Monoclinic FeCu2 from first principles

This crystal was derived from FeIr2 (Cmcm) by replacing Ir by Cu.

Method
The geometry is from PBEsol (VASP, 500 eV cutoff) under symmetry constraints. Single-point runs followed with r2SCAN (VASP). Values from the machine-learned potential PET-OMat-S follow a separate relaxation.

Computing times, on virtual CPUs of a shared Intel Xeon server
Method | k-points | One run
PBEsol (VASP) | 9×6×5 | not given
r2SCAN (VASP) | 9×6×5 | not given
PET-OMat-S | n/a | under 1 s on 1 CPU
PBEsol+DMFT (w2dynamics) | 10×10×6 | 6.8 min on 8 CPUs
One run is the wall time to compute the 12-atom cell from scratch, at fixed geometry with those k-points, plus any analysis of its bands, orbitals and charges, which differs between methods. DMFT's k-points and times are for primitive cells, which can have fewer atoms, and one run covers its bands and all the iterations of its loop.

The relaxed crystal lies within 0.1 Å of the higher symmetry Cmcm. In a test of crystals so near a higher symmetry, about one in twenty had stopped over 1 meV per atom short of its minimum. The density of states is a broadened average over interpolated bands, and can be 20% or more from the value at the Fermi level itself. Bulk FeCu2 was computed with one antiparallel order, which can lower its symmetry. At its relaxed geometry under PBEsol, the parallel order ends about 240 meV per magnetic atom lower, so the moment, gap and stability given are not the ground state's.

Structure
The crystal is monoclinic (P21/m). Its 12-atom cell in fractional coordinates:
a, b, c = 3.581, 5.557, 7.245 Å; α, β, γ = 70.92°, 90°, 90°
Fe 0.75 0.8395 0.0397
Fe 0.25 0.1605 0.4603
Fe 0.75 0.8395 0.5397
Fe 0.25 0.1605 0.9603
Cu 0.75 0.1662 0.2078
Cu 0.25 0.8338 0.2922
Cu 0.75 0.4996 0.3741
Cu 0.25 0.5004 0.1259
Cu 0.75 0.1662 0.7078
Cu 0.25 0.8338 0.7922
Cu 0.75 0.4996 0.8741
Cu 0.25 0.5004 0.6259

Properties
Method | Formation energy (eV/atom) | Volume per atom (Å³) | Bulk modulus (GPa) | Density of states within 0.4 eV of E_F (states/eV per atom)
PBEsol | 0.210 | 11.36 | n/a | 1.08
PET-OMat-S | 0.121 | 11.82 | 145 | n/a
r2SCAN | n/a | n/a | n/a | 0.71

It has no band gap in PBEsol, and the states at the Fermi level are mainly Fe d. Dynamical mean-field theory (PBEsol+DMFT in w2dynamics; U = 6.6 eV and J = 0.82 eV on Fe d) describes the paramagnet at 600 K. Such results depend on U and J. The paramagnet is a metal whose carriers scatter strongly off the large moments of Fe, so no mass enhancement is given. It has unscreened d moments of up to 2.2 μB.

Stability
At 0 K, PET-OMat-S finds no imaginary vibration in a supercell of 48 atoms. In PBEsol it is unstable against its elements.